Relaxed structures: Ti2CuB2

In Ti2CuB2, every Cu atom was replaced by Ag or Au. Each began in the structure of Ti2CuB2, and the atoms and the lattice relaxed within its symmetry.

Ti2CuB2 (Cmmm), relaxed in SOGGA (VASP):
{"group": "Cmmm", "cell": {"a": 2.995, "b": 10.711, "c": 3.283}, "sites": [["B", "4j", 0, 0.2931, 0.5], ["Cu", "2c", 0, 0.5, 0.5], ["Ti", "4i", 0, 0.1397, 0]]}

Ti2CuB2 (Cmmm), relaxed in r2SCAN+SOC (our DFT code):
{"group": "Cmmm", "cell": {"a": 3.008, "b": 10.798, "c": 3.314}, "sites": [["B", "4j", 0, 0.2923, 0.5], ["Cu", "2c", 0, 0.5, 0.5], ["Ti", "4i", 0, 0.1398, 0]]}

Ti2CuB2 (Cmmm), relaxed in HSE06 (our DFT code):
{"group": "Cmmm", "cell": {"a": 3.002, "b": 10.863, "c": 3.294}, "sites": [["B", "4j", 0, 0.2921, 0.5], ["Cu", "2c", 0, 0.5, 0.5], ["Ti", "4i", 0, 0.1413, 0]]}

Ti2CuB2 (Cmmm), relaxed in HISS+SOC (our DFT code):
{"group": "Cmmm", "cell": {"a": 2.99, "b": 10.839, "c": 3.281}, "sites": [["B", "4j", 0, 0.2922, 0.5], ["Cu", "2c", 0, 0.5, 0.5], ["Ti", "4i", 0, 0.1417, 0]]}

Ti2AgB2 (Cmmm), relaxed in PBEsol (our DFT code):
{"group": "Cmmm", "cell": {"a": 3.022, "b": 11.634, "c": 3.301}, "sites": [["Ag", "2c", 0, 0.5, 0.5], ["B", "4j", 0, 0.2875, 0.5], ["Ti", "4i", 0, 0.149, 0]]}

Ti2AgB2 (Cmmm), relaxed in r2SCAN+SOC (our DFT code):
{"group": "Cmmm", "cell": {"a": 3.029, "b": 11.878, "c": 3.303}, "sites": [["Ag", "2c", 0, 0.5, 0.5], ["B", "4j", 0, 0.2859, 0.5], ["Ti", "4i", 0, 0.1495, 0]]}

Ti2AgB2 (Cmmm), relaxed in HSE06 (our DFT code):
{"group": "Cmmm", "cell": {"a": 3.014, "b": 11.822, "c": 3.317}, "sites": [["Ag", "2c", 0, 0.5, 0.5], ["B", "4j", 0, 0.2873, 0.5], ["Ti", "4i", 0, 0.1514, 0]]}

Ti2AuB2 (Cmmm), relaxed in SOGGA (VASP):
{"group": "Cmmm", "cell": {"a": 3.041, "b": 11.236, "c": 3.349}, "sites": [["Au", "2c", 0, 0.5, 0.5], ["B", "4j", 0, 0.2903, 0.5], ["Ti", "4i", 0, 0.1477, 0]]}

Ti2AuB2 (Cmmm), relaxed in HSE06 (our DFT code):
{"group": "Cmmm", "cell": {"a": 3.033, "b": 11.412, "c": 3.369}, "sites": [["Au", "2c", 0, 0.5, 0.5], ["B", "4j", 0, 0.2892, 0.5], ["Ti", "4i", 0, 0.1496, 0]]}

Ti2AuB2 (Cmmm), relaxed in HISS+SOC (our DFT code):
{"group": "Cmmm", "cell": {"a": 3.023, "b": 11.335, "c": 3.358}, "sites": [["Au", "2c", 0, 0.5, 0.5], ["B", "4j", 0, 0.2898, 0.5], ["Ti", "4i", 0, 0.1495, 0]]}
